Relaxed structures: Ti5VAu2

One point defect at a time was put into Ti5VAu2: V vacancy; Au-on-V antisite; Au vacancy. The perfect cell has 32 atoms. Its lattice was held, and the atoms relaxed.

Ti5VAu2 (P-4m2), relaxed in PBEsol (our DFT code):
{"group": "P-4m2", "cell": {"a": 5.002, "c": 4.992}, "sites": [["Au", "2g", 0, 0.5, 0.2488], ["Ti", "1a", 0, 0, 0], ["Ti", "4k", 0.2482, 0.5, 0.7462], ["V", "1d", 0, 0, 0.5]]}

Ti5VAu2 (P-4m2), relaxed in vdW-DF3-opt1 (Quantum ESPRESSO):
{"group": "P-4m2", "cell": {"a": 5.011, "c": 5.0}, "sites": [["Au", "2g", 0, 0.5, 0.2483], ["Ti", "1a", 0, 0, 0], ["Ti", "4k", 0.2482, 0.5, 0.746], ["V", "1d", 0, 0, 0.5]]}

A neutral V vacancy in Ti5VAu2 (P-4m2), 32-atom cell, relaxed in r2SCAN (our DFT code):
{"group": "I-4m2", "cell": {"a": 10.089, "c": 10.06}, "sites": [["Au", "8i", 0, 0.25, 0.1271], ["Au", "8i", 0, 0.2505, 0.6269], ["Ti", "2c", 0, 0.5, 0.25], ["Ti", "2d", 0, 0.5, 0.75], ["Ti", "4e", 0, 0, 0.2562], ["Ti", "16j", 0.1245, 0.253, 0.379], ["Ti", "16j", 0.1255, 0.247, 0.8779], ["V", "2a", 0, 0, 0], ["V", "4f", 0, 0.5, 0.0019]]}

A neutral V vacancy in Ti5VAu2 (P-4m2), 32-atom cell, relaxed in PBEsol (our DFT code):
{"group": "I-4m2", "cell": {"a": 10.004, "c": 9.984}, "sites": [["Au", "8i", 0, 0.2496, 0.1274], ["Au", "8i", 0, 0.2511, 0.626], ["Ti", "2c", 0, 0.5, 0.25], ["Ti", "2d", 0, 0.5, 0.75], ["Ti", "4e", 0, 0, 0.2594], ["Ti", "16j", 0.1249, 0.2468, 0.8777], ["Ti", "16j", 0.1251, 0.2528, 0.3784], ["V", "2a", 0, 0, 0], ["V", "4f", 0, 0.5, 0.0024]]}

A neutral Au-on-V antisite in Ti5VAu2 (P-4m2), 32-atom cell, relaxed in r2SCAN (our DFT code):
{"group": "I-4m2", "cell": {"a": 10.089, "c": 10.06}, "sites": [["Au", "2b", 0, 0, 0.5], ["Au", "8i", 0, 0.2513, 0.1272], ["Au", "8i", 0, 0.2535, 0.6316], ["Ti", "2c", 0, 0.5, 0.25], ["Ti", "2d", 0, 0.5, 0.75], ["Ti", "4e", 0, 0, 0.2349], ["Ti", "16j", 0.1242, 0.2501, 0.3787], ["Ti", "16j", 0.1259, 0.2493, 0.8801], ["V", "2a", 0, 0, 0], ["V", "4f", 0, 0.5, 0.0018]]}

A neutral Au-on-V antisite in Ti5VAu2 (P-4m2), 32-atom cell, relaxed in PBEsol (our DFT code):
{"group": "I-4m2", "cell": {"a": 10.004, "c": 9.984}, "sites": [["Au", "2b", 0, 0, 0.5], ["Au", "8i", 0, 0.2516, 0.1268], ["Au", "8i", 0, 0.2536, 0.6309], ["Ti", "2c", 0, 0.5, 0.25], ["Ti", "2d", 0, 0.5, 0.75], ["Ti", "4e", 0, 0, 0.2355], ["Ti", "16j", 0.1244, 0.25, 0.3783], ["Ti", "16j", 0.1257, 0.2492, 0.8798], ["V", "2a", 0, 0, 0], ["V", "4f", 0, 0.5, 0.0014]]}

A neutral Au-on-V antisite in Ti5VAu2 (P-4m2), 32-atom cell, relaxed in vdW-DF3-opt1 (Quantum ESPRESSO):
{"group": "I-4m2", "cell": {"a": 10.021, "c": 9.999}, "sites": [["Au", "2b", 0, 0, 0.5], ["Au", "8i", 0, 0.2516, 0.1272], ["Au", "8i", 0, 0.2538, 0.6313], ["Ti", "2c", 0, 0.5, 0.25], ["Ti", "2d", 0, 0.5, 0.75], ["Ti", "4e", 0, 0, 0.2351], ["Ti", "16j", 0.1245, 0.2501, 0.3784], ["Ti", "16j", 0.1257, 0.2492, 0.88], ["V", "2a", 0, 0, 0], ["V", "4f", 0, 0.5, 0.0015]]}

A neutral Au vacancy in Ti5VAu2 (P-4m2), 32-atom cell, spin-polarized, relaxed in r2SCAN (our DFT code):
{"group": "Imm2", "cell": {"a": 10.089, "b": 10.089, "c": 10.06}, "sites": [["Au", "2a", 0, 0, 0.3718], ["Au", "2b", 0, 0.5, 0.3719], ["Au", "2b", 0, 0.5, 0.8722], ["Au", "8e", 0.2495, 0.2502, 0.6283], ["Ti", "4c", 0.248, 0.5, 0.2504], ["Ti", "4c", 0.2497, 0.5, 0.7506], ["Ti", "4d", 0, 0.1231, 0.1211], ["Ti", "4d", 0, 0.1255, 0.6198], ["Ti", "4d", 0, 0.3738, 0.1216], ["Ti", "4d", 0, 0.3759, 0.6215], ["Ti", "8e", 0.1254, 0.2508, 0.8781], ["Ti", "8e", 0.1262, 0.2491, 0.3779], ["V", "4c", 0.2495, 0.5, 0.0008], ["V", "4c", 0.2498, 0, 0.0007]]}

A neutral Au vacancy in Ti5VAu2 (P-4m2), 32-atom cell, spin-polarized, relaxed in PBEsol (our DFT code):
{"group": "Imm2", "cell": {"a": 10.004, "b": 10.004, "c": 9.984}, "sites": [["Au", "2a", 0, 0, 0.3743], ["Au", "2a", 0, 0, 0.8744], ["Au", "2b", 0, 0.5, 0.372], ["Au", "8e", 0.2495, 0.2506, 0.6266], ["Ti", "4c", 0.2493, 0, 0.7502], ["Ti", "4c", 0.2496, 0, 0.2522], ["Ti", "4d", 0, 0.1247, 0.123], ["Ti", "4d", 0, 0.1254, 0.6232], ["Ti", "4d", 0, 0.3759, 0.6204], ["Ti", "4d", 0, 0.377, 0.1189], ["Ti", "8e", 0.1259, 0.2508, 0.3763], ["Ti", "8e", 0.1265, 0.249, 0.8779], ["V", "4c", 0.2455, 0, 0.5019], ["V", "4c", 0.2499, 0.5, 0.5012]]}
